Relaxed structures: Zn6S3Se2Te

One point defect at a time was put into Zn6S3Se2Te: S vacancy (site 2 of 3); S vacancy (site 3 of 3); Zn vacancy (site 6 of 6). The perfect cell has 36 atoms. Its lattice was held, and the atoms relaxed.

Zn6S3Se2Te (P3m1), relaxed in r2SCAN:
{"group": "P3m1", "cell": {"a": 3.96, "c": 19.462}, "sites": [["S", "1b", "1/3", "2/3", 0.2863], ["S", "1b", "1/3", "2/3", 0.96], ["S", "1c", "2/3", "1/3", 0.8038], ["Se", "1a", 0, 0, 0.1226], ["Se", "1c", "2/3", "1/3", 0.4484], ["Te", "1a", 0, 0, 0.6273], ["Zn", "1a", 0, 0, 0.4922], ["Zn", "1a", 0, 0, 0.9962], ["Zn", "1b", "1/3", "2/3", 0.1664], ["Zn", "1b", "1/3", "2/3", 0.8397], ["Zn", "1c", "2/3", "1/3", 0.3222], ["Zn", "1c", "2/3", "1/3", 0.6849]]}

A neutral S vacancy (site 2 of 3) in Zn6S3Se2Te (P3m1), 36-atom cell, relaxed in r2SCAN:
{"group": "P31m", "cell": {"a": 6.858, "c": 19.462}, "sites": [["S", "2b", "1/3", "2/3", 0.7991], ["S", "3c", 0, 0.6655, 0.2859], ["S", "3c", 0, 0.6712, 0.9527], ["Se", "1a", 0, 0, 0.4485], ["Se", "2b", "1/3", "2/3", 0.4535], ["Se", "3c", 0, 0.3335, 0.1189], ["Te", "3c", 0, 0.3067, 0.6349], ["Zn", "1a", 0, 0, 0.3223], ["Zn", "1a", 0, 0, 0.7266], ["Zn", "2b", "1/3", "2/3", 0.3256], ["Zn", "2b", "1/3", "2/3", 0.6786], ["Zn", "3c", 0, 0.3276, 0.4981], ["Zn", "3c", 0, 0.3347, 0.9913], ["Zn", "3c", 0, 0.666, 0.1651], ["Zn", "3c", 0, 0.67, 0.8315]]}

A neutral S vacancy (site 2 of 3) in Zn6S3Se2Te (P3m1), 36-atom cell, relaxed in PBEsol:
{"group": "P31m", "cell": {"a": 6.815, "c": 19.335}, "sites": [["S", "2b", "1/3", "2/3", 0.2014], ["S", "3c", 0, 0.6652, 0.7139], ["S", "3c", 0, 0.6713, 0.0479], ["Se", "1a", 0, 0, 0.5516], ["Se", "2b", "1/3", "2/3", 0.5458], ["Se", "3c", 0, 0.3334, 0.8815], ["Te", "3c", 0, 0.3027, 0.3643], ["Zn", "1a", 0, 0, 0.2697], ["Zn", "1a", 0, 0, 0.6781], ["Zn", "2b", "1/3", "2/3", 0.3215], ["Zn", "2b", "1/3", "2/3", 0.6743], ["Zn", "3c", 0, 0.3267, 0.5014], ["Zn", "3c", 0, 0.3349, 0.0094], ["Zn", "3c", 0, 0.6659, 0.835], ["Zn", "3c", 0, 0.6726, 0.1695]]}

A neutral S vacancy (site 3 of 3) in Zn6S3Se2Te (P3m1), 36-atom cell, relaxed in r2SCAN:
35
Lattice="5.9394 -3.4291 0 0 -6.8582 0 0 0 -19.4619" pbc="T T T"
Zn 0.101 -6.827 -19.413
Zn 2.048 -3.341 -19.413
Se 4.011 -6.818 -17.024
Se 0.214 -6.843 -16.924
Se 2.091 -3.235 -16.924
Zn 0.099 -4.491 -16.269
Zn 4.07 -4.511 -16.269
Zn 2.197 -7.865 -15.608
S 5.892 -8.087 -13.924
S 3.852 -4.554 -13.924
Zn 3.69 -8.944 -13.438
Zn 2.009 -6.033 -13.438
Zn 5.406 -6.013 -13.059
Se 1.89 -5.818 -10.905
Se 3.816 -2.296 -10.905
Se 5.829 -5.768 -10.72
Zn 1.918 -3.53 -9.994
Zn 5.812 -3.416 -9.994
Zn 3.81 -6.934 -9.871
Te 1.954 -3.444 -7.326
Te 5.904 -3.427 -7.326
Te 3.913 -6.874 -7.249
Zn 5.923 -5.714 -6.168
Zn 1.931 -5.706 -6.136
Zn 3.934 -2.317 -6.136
S 3.981 -9.129 -3.813
S 1.995 -5.688 -3.813
S 0.012 -2.268 -3.832
Zn 1.994 -7.982 -3.105
Zn 0.027 -4.548 -3.059
Zn 3.985 -4.545 -3.059
S 2.041 -7.955 -0.763
S 0.073 -4.529 -0.7
S 4.024 -4.514 -0.7
Zn 4.008 -6.819 -0.017

A neutral S vacancy (site 3 of 3) in Zn6S3Se2Te (P3m1), 36-atom cell, relaxed in PBEsol:
35
Lattice="5.9021 -3.4076 0 0 -6.8151 0 0 0 -19.3347" pbc="T T T"
Zn 0.104 -6.784 -19.285
Zn 2.037 -3.317 -19.285
Se 3.983 -6.777 -16.909
Se 0.227 -6.802 -16.807
Se 2.083 -3.202 -16.807
Zn 0.103 -4.459 -16.159
Zn 4.05 -4.48 -16.159
Zn 2.186 -7.814 -15.495
S 5.853 -8.049 -13.834
S 3.816 -4.521 -13.834
Zn 3.654 -8.882 -13.364
Zn 1.995 -6.008 -13.364
Zn 5.362 -5.98 -12.975
Se 1.874 -5.787 -10.846
Se 3.785 -2.282 -10.846
Se 5.787 -5.735 -10.644
Zn 1.904 -3.515 -9.934
Zn 5.768 -3.393 -9.934
Zn 3.78 -6.894 -9.808
Te 1.945 -3.422 -7.286
Te 5.87 -3.403 -7.286
Te 3.888 -6.831 -7.203
Zn 1.919 -5.667 -6.09
Zn 5.888 -5.677 -6.127
Zn 3.912 -2.304 -6.09
S 3.959 -9.071 -3.783
S 1.984 -5.65 -3.783
S 0.014 -2.253 -3.806
Zn 1.983 -7.931 -3.087
Zn 0.028 -4.517 -3.037
Zn 3.962 -4.516 -3.037
S 2.031 -7.904 -0.758
S 0.076 -4.499 -0.689
S 4.002 -4.484 -0.689
Zn 3.985 -6.775 -0.018

A neutral Zn vacancy (site 6 of 6) in Zn6S3Se2Te (P3m1), 36-atom cell, relaxed in r2SCAN:
{"group": "P31m", "cell": {"a": 6.858, "c": 19.462}, "sites": [["S", "3c", 0, 0.3327, 0.2854], ["S", "3c", 0, 0.3454, 0.9631], ["S", "3c", 0, 0.6685, 0.8057], ["Se", "1a", 0, 0, 0.1131], ["Se", "2b", "1/3", "2/3", 0.1232], ["Se", "3c", 0, 0.6662, 0.4471], ["Te", "1a", 0, 0, 0.6262], ["Te", "2b", "1/3", "2/3", 0.6269], ["Zn", "1a", 0, 0, 0.4884], ["Zn", "2b", "1/3", "2/3", 0.4891], ["Zn", "2b", "1/3", "2/3", 0.9941], ["Zn", "3c", 0, 0.3211, 0.163], ["Zn", "3c", 0, 0.3336, 0.8473], ["Zn", "3c", 0, 0.6664, 0.3181], ["Zn", "3c", 0, 0.6676, 0.6902]]}

A neutral Zn vacancy (site 6 of 6) in Zn6S3Se2Te (P3m1), 36-atom cell, relaxed in PBEsol:
{"group": "P31m", "cell": {"a": 6.815, "c": 19.335}, "sites": [["S", "3c", 0, 0.3324, 0.7151], ["S", "3c", 0, 0.3416, 0.0359], ["S", "3c", 0, 0.6682, 0.1935], ["Se", "1a", 0, 0, 0.8899], ["Se", "2b", "1/3", "2/3", 0.8771], ["Se", "3c", 0, 0.6661, 0.5532], ["Te", "1a", 0, 0, 0.3738], ["Te", "2b", "1/3", "2/3", 0.3732], ["Zn", "1a", 0, 0, 0.5114], ["Zn", "2b", "1/3", "2/3", 0.0064], ["Zn", "2b", "1/3", "2/3", 0.5106], ["Zn", "3c", 0, 0.3195, 0.8374], ["Zn", "3c", 0, 0.3338, 0.1522], ["Zn", "3c", 0, 0.6662, 0.6822], ["Zn", "3c", 0, 0.6676, 0.3093]]}
